Relaxed structures: ZnMoO4

In ZnMoO4, every Mo atom was replaced by Se or W. Each began in the structure of ZnMoO4, and the atoms and the lattice relaxed within its symmetry.

ZnMoO4 (I41/a), relaxed in r2SCAN+rVV10 (our DFT code) (doubtful: two programs disagree under rVV10):
{"group": "I4_1/a", "origin": 2, "cell": {"a": 4.794, "c": 11.42}, "sites": [["Mo", "4a", 0, 0.25, 0.125], ["O", "16f", 0.2111, 0.4984, 0.2012], ["Zn", "4b", 0, 0.25, 0.625]]}

ZnMoO4 (I41/a), relaxed in rVV10 (our DFT code) (doubtful: two programs disagree under rVV10):
{"group": "I4_1/a", "origin": 2, "cell": {"a": 4.83, "c": 12.128}, "sites": [["Mo", "4a", 0, 0.25, 0.125], ["O", "16f", 0.2115, 0.4978, 0.1981], ["Zn", "4b", 0, 0.25, 0.625]]}

ZnMoO4 (I41/a), relaxed in LDA (CP2K):
{"group": "I4_1/a", "origin": 2, "cell": {"a": 4.781, "c": 10.994}, "sites": [["Mo", "4b", 0, 0.25, 0.625], ["O", "16f", 0.2227, 0.4948, 0.7039], ["Zn", "4a", 0, 0.25, 0.125]]}

ZnSeO4 (I41/a), relaxed in rVV10 (our DFT code) (doubtful: two programs disagree under rVV10):
{"group": "I4_1/a", "origin": 2, "cell": {"a": 4.508, "c": 14.56}, "sites": [["O", "16f", 0.1989, 0.4904, 0.6897], ["Se", "4b", 0, 0.25, 0.625], ["Zn", "4a", 0, 0.25, 0.125]]}

ZnSeO4 (I41/a), relaxed in LDA (CP2K):
{"group": "I4_1/a", "origin": 2, "cell": {"a": 4.417, "c": 13.968}, "sites": [["O", "16f", 0.1994, 0.4947, 0.1912], ["Se", "4a", 0, 0.25, 0.125], ["Zn", "4b", 0, 0.25, 0.625]]}

ZnWO4 (I41/a), unstable to distortion according to a learned potential, relaxed in r2SCAN+rVV10 (our DFT code):
{"group": "I4_1/a", "origin": 2, "cell": {"a": 4.813, "c": 11.275}, "sites": [["O", "16f", 0.2172, 0.4949, 0.2029], ["W", "4a", 0, 0.25, 0.125], ["Zn", "4b", 0, 0.25, 0.625]]}

ZnWO4 (I41/a), unstable to distortion according to a learned potential, relaxed in rVV10 (our DFT code):
{"group": "I4_1/a", "origin": 2, "cell": {"a": 4.865, "c": 11.838}, "sites": [["O", "16f", 0.2164, 0.495, 0.2004], ["W", "4a", 0, 0.25, 0.125], ["Zn", "4b", 0, 0.25, 0.625]]}

ZnSeO4 (I41/a), held on the lattice of ZnMoO4, relaxed in r2SCAN+rVV10 (our DFT code):
{"group": "I4_1/a", "origin": 2, "cell": {"a": 4.794, "c": 11.419}, "sites": [["O", "16f", 0.1678, 0.0004, 0.3017], ["Se", "4b", 0, 0.25, 0.625], ["Zn", "4a", 0, 0.25, 0.125]]}

ZnSeO4 (I41/a), held on the lattice of ZnMoO4, relaxed in rVV10 (our DFT code):
{"group": "I4_1/a", "origin": 2, "cell": {"a": 4.83, "c": 12.13}, "sites": [["O", "16f", 0.1763, 0.4998, 0.6961], ["Se", "4b", 0, 0.25, 0.625], ["Zn", "4a", 0, 0.25, 0.125]]}
